Relaxed structures: Na2AcBiSe4

One point defect at a time was put into Na2AcBiSe4: Na vacancy (site 2 of 2); Bi-on-Ac antisite. The perfect cell has 32 atoms. Its lattice was held, and the atoms relaxed.

Na2AcBiSe4 (P2/m), relaxed in r2SCAN:
{"group": "P2/m", "cell": {"a": 7.453, "b": 4.362, "c": 7.523, "beta": 109.74}, "sites": [["Ac", "1g", 0.5, 0, 0.5], ["Bi", "1e", 0.5, 0.5, 0], ["Na", "1a", 0, 0, 0], ["Na", "1f", 0, 0.5, 0.5], ["Se", "2m", 0.2585, 0, 0.7641], ["Se", "2n", 0.2538, 0.5, 0.2399]]}

Na2AcBiSe4 (P2/m), relaxed in PBEsol:
{"group": "P2/m", "cell": {"a": 7.382, "b": 4.325, "c": 7.46, "beta": 109.77}, "sites": [["Ac", "1g", 0.5, 0, 0.5], ["Bi", "1e", 0.5, 0.5, 0], ["Na", "1a", 0, 0, 0], ["Na", "1f", 0, 0.5, 0.5], ["Se", "2m", 0.2586, 0, 0.7638], ["Se", "2n", 0.2541, 0.5, 0.2403]]}

A neutral Na vacancy (site 2 of 2) in Na2AcBiSe4 (P2/m), 32-atom cell, relaxed in r2SCAN:
{"group": "C2/m", "cell": {"a": 17.236, "b": 8.724, "c": 12.248, "beta": 90.57}, "sites": [["Ac", "8j", 0.1198, 0.249, 0.7447], ["Bi", "2a", 0, 0, 0], ["Bi", "2b", 0, 0.5, 0], ["Bi", "4i", 0.2433, 0.5, 0.5017], ["Na", "2d", 0, 0.5, 0.5], ["Na", "4i", 0.2499, 0.5, 0.0008], ["Na", "8j", 0.1287, 0.2499, 0.2476], ["Se", "4i", 0.0056, 0.5, 0.2412], ["Se", "4i", 0.0065, 0, 0.238], ["Se", "4i", 0.2474, 0.5, 0.7431], ["Se", "4i", 0.2474, 0, 0.7424], ["Se", "8j", 0.119, 0.2496, 0.9992], ["Se", "8j", 0.1313, 0.2668, 0.493]]}

A neutral Na vacancy (site 2 of 2) in Na2AcBiSe4 (P2/m), 32-atom cell, relaxed in PBEsol:
{"group": "C2/m", "cell": {"a": 17.076, "b": 8.649, "c": 12.141, "beta": 90.64}, "sites": [["Ac", "8j", 0.1196, 0.2492, 0.7445], ["Bi", "2a", 0, 0, 0], ["Bi", "2b", 0, 0.5, 0], ["Bi", "4i", 0.2464, 0.5, 0.502], ["Na", "2d", 0, 0.5, 0.5], ["Na", "4i", 0.25, 0.5, 0.0009], ["Na", "8j", 0.1291, 0.2498, 0.2472], ["Se", "4i", 0.0058, 0.5, 0.2417], ["Se", "4i", 0.0064, 0, 0.2387], ["Se", "4i", 0.2468, 0, 0.7417], ["Se", "4i", 0.2471, 0.5, 0.7436], ["Se", "8j", 0.1191, 0.2497, 0.9987], ["Se", "8j", 0.1318, 0.2638, 0.4931]]}

A neutral Bi-on-Ac antisite in Na2AcBiSe4 (P2/m), 32-atom cell, relaxed in r2SCAN:
{"group": "C2/m", "cell": {"a": 17.236, "b": 8.724, "c": 12.248, "beta": 90.57}, "sites": [["Ac", "2b", 0, 0.5, 0], ["Ac", "4i", 0.2487, 0.5, 0.5007], ["Bi", "2a", 0, 0, 0], ["Bi", "8j", 0.1234, 0.2479, 0.7523], ["Na", "2c", 0, 0, 0.5], ["Na", "2d", 0, 0.5, 0.5], ["Na", "4i", 0.2475, 0, 0.9992], ["Na", "8j", 0.1249, 0.2467, 0.2474], ["Se", "4i", 0.0034, 0, 0.7572], ["Se", "4i", 0.0053, 0.5, 0.7475], ["Se", "4i", 0.2418, 0.5, 0.7551], ["Se", "4i", 0.2444, 0, 0.7529], ["Se", "8j", 0.1225, 0.2406, 0.9942], ["Se", "8j", 0.1231, 0.2475, 0.5074]]}

A neutral Bi-on-Ac antisite in Na2AcBiSe4 (P2/m), 32-atom cell, relaxed in PBEsol:
{"group": "C2/m", "cell": {"a": 17.076, "b": 8.649, "c": 12.141, "beta": 90.64}, "sites": [["Ac", "2b", 0, 0.5, 0], ["Ac", "4i", 0.2488, 0.5, 0.5009], ["Bi", "2a", 0, 0, 0], ["Bi", "8j", 0.1234, 0.248, 0.752], ["Na", "2c", 0, 0, 0.5], ["Na", "2d", 0, 0.5, 0.5], ["Na", "4i", 0.248, 0, 0.999], ["Na", "8j", 0.1251, 0.2472, 0.2477], ["Se", "4i", 0.0032, 0, 0.7569], ["Se", "4i", 0.0052, 0.5, 0.7476], ["Se", "4i", 0.2419, 0.5, 0.7549], ["Se", "4i", 0.2445, 0, 0.7523], ["Se", "8j", 0.1225, 0.241, 0.9943], ["Se", "8j", 0.1233, 0.2476, 0.5074]]}
